Relaxed structures: TiTaCSi

In TiTaCSi at 6 GPa, every Ta atom was replaced by Nb or Hf. Each began in the structure of TiTaCSi, and the atoms and the lattice relaxed at 6 GPa within its symmetry.

TiTaCSi (R3m), at 6 GPa, relaxed in r2SCAN (VASP):
{"group": "R3m", "cell": {"a": 3.037, "c": 19.72}, "sites": [["C", "3a", 0, 0, 0.7529], ["Si", "3a", 0, 0, 0.2487], ["Ta", "3a", 0, 0, 0.0217], ["Ti", "3a", 0, 0, 0.4768]]}

TiTaCSi (R3m), at 6 GPa, relaxed in PW91 (VASP):
{"group": "R3m", "cell": {"a": 3.05, "c": 19.751}, "sites": [["C", "3a", 0, 0, 0.2471], ["Si", "3a", 0, 0, 0.7516], ["Ta", "3a", 0, 0, 0.9782], ["Ti", "3a", 0, 0, 0.5232]]}

TiNbCSi (R3m), at 6 GPa, relaxed in r2SCAN (VASP):
{"group": "R3m", "cell": {"a": 3.043, "c": 19.732}, "sites": [["C", "3a", 0, 0, 0.2465], ["Nb", "3a", 0, 0, 0.9784], ["Si", "3a", 0, 0, 0.7518], ["Ti", "3a", 0, 0, 0.5233]]}

TiNbCSi (R3m), at 6 GPa, relaxed in PW91 (VASP):
{"group": "R3m", "cell": {"a": 3.052, "c": 19.742}, "sites": [["C", "3a", 0, 0, 0.7533], ["Nb", "3a", 0, 0, 0.0218], ["Si", "3a", 0, 0, 0.2482], ["Ti", "3a", 0, 0, 0.4767]]}

TiHfCSi (R3m), at 6 GPa, relaxed in r2SCAN (VASP):
{"group": "R3m", "cell": {"a": 3.142, "c": 19.407}, "sites": [["C", "3a", 0, 0, 0.246], ["Hf", "3a", 0, 0, 0.9792], ["Si", "3a", 0, 0, 0.754], ["Ti", "3a", 0, 0, 0.5209]]}

TiHfCSi (R3m), at 6 GPa, relaxed in PW91 (VASP):
{"group": "R3m", "cell": {"a": 3.144, "c": 19.56}, "sites": [["C", "3a", 0, 0, 0.7544], ["Hf", "3a", 0, 0, 0.0211], ["Si", "3a", 0, 0, 0.2457], ["Ti", "3a", 0, 0, 0.4788]]}
